Crystal record: Y3ZrIr4 (P4/mmm)

This crystal was built from Y3ZrRh4 (P4/mmm) by replacing Rh by Ir.

r2SCAN: meta-GGA DFT (VASP), gave the structure
PBEsol: plane-wave DFT (Quantum ESPRESSO), relaxed for itself
PET-OMAD-S: machine-learned potential, relaxed for itself
MS2: meta-GGA DFT (VASP), at the r2SCAN geometry

Computing times, on virtual CPUs of a shared Intel Xeon server
Method | k-points | One run
r2SCAN (VASP) | 11×11×3 | not given
r2SCAN (GPAW) | 11×11×3 | 3.7 min on 8 CPUs
PBEsol (Quantum ESPRESSO) | 11×11×3 | not given
MS0 (VASP) | 11×11×3 | not given
MS2 (VASP) | 11×11×3 | not given
PET-OMAD-S | n/a | under 1 s on 1 CPU
One run is the wall time to compute the 8-atom cell from scratch, at fixed geometry with those k-points, plus any analysis of its bands, orbitals and charges, which differs between methods.

The density of states is a broadened average over interpolated bands, and can be 20% or more from the value at the Fermi level itself.

Property | r2SCAN | PBEsol | PET-OMAD-S | MS2
Formation energy (eV/atom) | −0.929 | −0.777 | −0.785 | n/a
Volume per atom (Å³) | 19.49 | 18.95 | 18.90 | n/a
Bulk modulus (GPa) | n/a | n/a | 145 | n/a
Density of states within 0.4 eV of E_F (states/eV per atom) | 0.42 | 0.47 | n/a | 0.46

It has no band gap in r2SCAN.

At 0 K, PET-OMAD-S finds no imaginary vibration in a supercell of 32 atoms.

Tetragonal, P4/mmm (No. 123), with a = 3.319 Å, c = 14.155 Å
Y 1a (0, 0, 0), 2g (0, 0, 0.2515)
Zr 1b (0, 0, 1/2)
Ir 2h (1/2, 1/2, 0.1282), 2h (1/2, 1/2, 0.3906)